Computed properties of Na2ZnPbSeS3 (Cm)

Na2ZnPbSeS3 was derived from Ag2ZnSnS4 (I-42m) by replacing Ag by Na, then replacing 25% of the S by Se in an ordered pattern, then replacing Sn by Pb.

Method
We optimised the atoms and lattice with plane-wave r2SCAN in our DFT code, keeping the symmetry. We then ran the hybrid HSE06 (our DFT code) on the result. For comparison we relaxed it with PBEsol (our DFT code).

Computing times, on virtual CPUs of a shared AMD EPYC server
Method | k-points | One run
r2SCAN (our DFT code) | 5×5×4 | 2.6 min on 1 CPU
PBEsol (our DFT code) | 5×5×4 | 68 s on 1 CPU
SCAN (GPAW) | 5×5×4 | not given
MS-B86bl (VASP) | 5×5×4 | not given
B1WC (VASP) | 3×3×2 | not given
HSE06 (our DFT code) | 3×3×2 | 76 s on 1 CPU
One run is the wall time to compute the 8-atom cell from scratch, at fixed geometry with those k-points, plus any analysis of its bands, orbitals and charges, which differs between methods.

Spin-orbit coupling is left out of the properties listed below, though the crystal holds Pb. The formation energy's elemental references include the S8 molecule.

Structure
The crystal is monoclinic (Cm). Its primitive cell in JSON:
{"lattice_angstrom": [[-5.6216, 0.0399, -0.0471], [-0.0399, 5.6216, -0.0471], [2.774, -2.774, -6.6587]], "species": ["Se", "S", "S", "S", "Zn", "Na", "Na", "Pb"], "fractional": [[0.6626, 0.6626, 0.7754], [0.3448, 0.8666, 0.2188], [0.1373, 0.1373, 0.791], [0.8666, 0.3448, 0.2188], [0.016, 0.016, 0.0108], [0.2247, 0.7483, 0.4931], [0.7483, 0.2247, 0.4931], [0.4998, 0.4998, 0.9989]]}

Properties
Property | Method and value
Band gap (eV) | r2SCAN gives 0.58, HSE06 gives 1.22, PBEsol gives 0.21
Formation energy (eV/atom) | r2SCAN gives −0.807, PBEsol gives −0.626
Volume per atom (Å³) | r2SCAN gives 26.48, PBEsol gives 26.13
Bulk modulus (GPa) | PBEsol gives 33

In r2SCAN the gap is indirect; the valence edge is mainly Se p and S p. Local-orbital optB88-vdW in the program SIESTA has no result, as it relaxes the parent to another structure.

Stability
At 0 K, r2SCAN finds no imaginary vibration at the zone centre.